Relaxed structures: CdZn2Se3

Films of CdZn2Se3 with (11-20) faces were cut to different thicknesses. Each has the bulk's composition, and bare surfaces. Indices refer to the conventional cell of the ordered crystal (P3m1). On the cubic axes of the simpler crystal in which Zn and Cd aren't told apart, (11-20) is of the type {110}. The in-plane lattice was held at the bulk's, and all atoms relaxed.

The (11-20) surface of CdZn2Se3 (P3m1), 4.2 Å film, relaxed in PBE (VASP):
12
Lattice="10.2638 0 0 0 7.1984 0 0 0 15.078" pbc="T T F"
Se 4.557 1.066 6.151
Se 7.8 3.459 6.408
Se 0.867 5.744 6.383
Zn 6.741 1.397 7.16
Cd 3.332 6.195 7.208
Zn 10.06 3.736 7.256
Zn 10.06 0.137 7.822
Cd 3.332 2.595 7.87
Zn 6.741 4.996 7.918
Se 0.867 2.145 8.695
Se 7.8 7.058 8.67
Se 4.557 4.665 8.927

The (11-20) surface of CdZn2Se3 (P3m1), 6.2 Å film, relaxed in PBE (VASP):
18
Lattice="10.2638 0 0 0 7.1984 0 0 0 17.1559" pbc="T T F"
Se 4.46 1.247 6.197
Se 7.732 3.557 6.434
Se 0.699 5.937 6.416
Cd 3.276 6.197 6.786
Zn 6.749 1.399 6.954
Zn 10.069 3.766 7.007
Se 0.879 2.207 8.578
Cd 3.616 2.19 8.578
Zn 7.021 4.62 8.578
Se 4.518 4.701 8.578
Zn 0.035 6.996 8.578
Se 7.768 7.061 8.578
Zn 10.069 3.766 10.149
Zn 6.749 1.399 10.202
Cd 3.276 6.197 10.37
Se 7.732 3.557 10.722
Se 0.699 5.937 10.74
Se 4.46 1.247 10.959

The (11-20) surface of CdZn2Se3 (P3m1), 8.3 Å film, relaxed in PBE (VASP):
24
Lattice="10.2638 0 0 0 7.1984 0 0 0 19.2339" pbc="T T F"
Se 4.501 1.208 6.088
Se 7.719 3.566 6.439
Se 0.702 5.934 6.405
Cd 3.26 6.249 6.887
Zn 6.722 1.429 7.039
Zn 10.024 3.813 7.123
Cd 3.513 2.289 8.298
Zn 6.959 4.708 8.477
Zn 10.26 7.081 8.458
Se 7.753 7.107 8.645
Se 0.827 2.264 8.661
Se 4.475 4.74 8.653
Se 4.475 1.141 10.581
Se 7.753 3.508 10.589
Se 0.827 5.863 10.573
Zn 6.959 1.108 10.757
Zn 10.26 3.482 10.776
Cd 3.513 5.888 10.935
Zn 10.024 0.214 12.111
Zn 6.722 5.028 12.195
Cd 3.26 2.65 12.347
Se 0.702 2.334 12.829
Se 7.719 7.165 12.795
Se 4.501 4.807 13.146
